Crystal record: Na2Nb2SeS5 (Cm)

This crystal was modelled from AgNbSe3 (Cmcm) by replacing 83.3% of the Se by S in an ordered pattern, then replacing Ag by Na.

r2SCAN: meta-GGA DFT (VASP), gave the structure
PBEsol: plane-wave DFT (VASP), relaxed for itself
SevenNet-0: machine-learned potential, relaxed for itself

Computing times, on virtual CPUs of a shared Intel Xeon server
Method | k-points | One run
r2SCAN (VASP) | 10×10×5 | 6.3 min on 16 CPUs
PBEsol (VASP) | 10×10×5 | 3.9 min on 4 CPUs
SevenNet-0 | n/a | under 1 s on 1 CPU
One run is the wall time to compute the 10-atom cell from scratch, at fixed geometry with those k-points, plus any analysis of its bands, orbitals and charges, which differs between methods.

A machine-learned potential finds that this structure, once disturbed, distorts and gains at least 28 meV per atom. The formation energy's elemental references include the S8 molecule. The density of states is a broadened average over interpolated bands, and can be 20% or more from the value at the Fermi level itself.

data_Na2Nb2SeS5
_symmetry_space_group_name_H-M 'Cm'
_symmetry_Int_Tables_number 8
_cell_length_a 14.383
_cell_length_b 3.442
_cell_length_c 8.061
_cell_angle_alpha 90
_cell_angle_beta 90.61
_cell_angle_gamma 90
loop_
_atom_site_label
_atom_site_fract_x
_atom_site_fract_y
_atom_site_fract_z
S1 0.8866 0 0.2481
S2 0.1169 0 0.7488
S3 0.3246 0 0.5648
Se1 0.6641 0 0.4225
S4 0.6763 0 0.0625
S5 0.3322 0 0.9222
Nb1 0.262 0 0.2401
Nb2 0.7428 0 0.748
Na1 0.0123 0 0.0163
Na2 0.9821 0 0.5268

At 0 K, SevenNet-0 finds almost no stiffness against one strain.

Property | Method and value
Formation energy (eV/atom) | r2SCAN gives −1.127, PBEsol gives −1.018, SevenNet-0 gives −0.927
Volume per atom (Å³) | r2SCAN gives 19.95, PBEsol gives 19.63, SevenNet-0 gives 20.34
Density of states at E_F (states/eV per atom) | r2SCAN gives 0.12, PBEsol gives 0.17

It has no band gap in r2SCAN, and the states at the Fermi level are mainly Nb d and S p.